Relaxed structures: NbSnAs

Superlattices of NbSnAs and NbSiAs were built with (100) interfaces. Each has n planes of Sn and then n of Si, and n was varied. Indices refer to the conventional cell of the ordered crystal (P4/nmm). Each stands free: its atoms and lattice relaxed, so the two kinds of layer share one in-plane lattice. The two pure crystals are given unstrained, in the same structure.

Nb2SnSiAs2 (P-4m2), 1 + 1 superlattice, relaxed in PBEsol (VASP):
{"group": "P-4m2", "cell": {"a": 3.635, "c": 7.988}, "sites": [["As", "2g", 0, 0.5, 0.61], ["Nb", "2g", 0, 0.5, 0.2674], ["Si", "1a", 0, 0, 0], ["Sn", "1b", 0.5, 0.5, 0]]}

Nb2SnSiAs2 (P21/m), 2 + 2 superlattice, relaxed in PBEsol (VASP):
{"group": "P2_1/m", "cell": {"a": 7.287, "b": 3.617, "c": 7.995, "beta": 90.62}, "sites": [["As", "2e", 0.1238, 0.25, 0.6141], ["As", "2e", 0.3752, 0.75, 0.3941], ["Nb", "2e", 0.1325, 0.25, 0.2719], ["Nb", "2e", 0.3857, 0.75, 0.7383], ["Si", "2e", 0.3932, 0.25, 0.9975], ["Sn", "2e", 0.1405, 0.75, 0.0009]]}

NbSiAs (P4/nmm), relaxed in r2SCAN (VASP):
{"group": "P4/nmm", "origin": 2, "cell": {"a": 3.501, "c": 7.917}, "sites": [["As", "2c", 0.25, 0.25, 0.3867], ["Nb", "2c", 0.25, 0.25, 0.7458], ["Si", "2a", 0.25, 0.75, 0]]}
